Tl3AlSn4 (Cmmm)

Tl3AlSn4 was derived from In3GaSn4 (Cmmm) by replacing Ga by Al, then replacing In by Tl.

How was it computed?
We optimised the atoms and lattice with plane-wave PBEsol in VASP, keeping the symmetry. For comparison we relaxed it with r2SCAN (VASP).

Computing times, on virtual CPUs of a shared Intel Xeon server
Method | k-points | One run
PBEsol (VASP) | 12×12×2 | 2.8 min on 2 CPUs
MS-PBEl (VASP) | 12×12×2 | 4.9 min on 4 CPUs
r2SCAN (VASP) | 12×12×2 | 2.3 min on 6 CPUs
HSE06 (VASP) | 10×10×2 | 17 min on 16 CPUs
One run is the wall time to compute the 8-atom cell from scratch, at fixed geometry with those k-points, plus any analysis of its bands, orbitals and charges, which differs between methods. HSE06 (VASP) takes its exact exchange from every second k-point along each axis.

The cell's proportions changed by 25% as it relaxed. The density of states is a broadened average over interpolated bands, and can be 20% or more from the value at the Fermi level itself.

What does the calculation predict?
Method | Formation energy (eV/atom) | Volume per atom (Å³) | Density of states at E_F (states/eV per atom)
PBEsol | 0.026 | 26.29 | 0.40
r2SCAN | 0.147 | 27.61 | 0.39

It has no band gap in PBEsol. It has none in HSE06 either. With 16×16×3 k-points in place of 12×12×2, PBEsol gives a density of states at E_F of 0.45 states/eV per atom. Local-orbital AM05 in the program SIESTA has no result, as its relaxation didn't settle in 14 steps. The machine-learned potential MACE-MPA-0 has no result, as it relaxes the parent to another structure.

What is known of its stability?
In PBEsol it is unstable against its elements.

Where are the atoms?
The crystal is orthorhombic (Cmmm). Its primitive cell in JSON:
{"lattice_angstrom": [[2.4479, -2.3559, 0.0], [2.4479, 2.3559, 0.0], [0.0, 0.0, 18.2366]], "species": ["Al", "Tl", "Tl", "Tl", "Sn", "Sn", "Sn", "Sn"], "fractional": [[0.0, 0.0, 0.5], [0.0, 0.0, 0.0], [0.0, 0.0, 0.2629], [0.0, 0.0, 0.7371], [0.5, 0.5, 0.1321], [0.5, 0.5, 0.8679], [0.5, 0.5, 0.4019], [0.5, 0.5, 0.5981]]}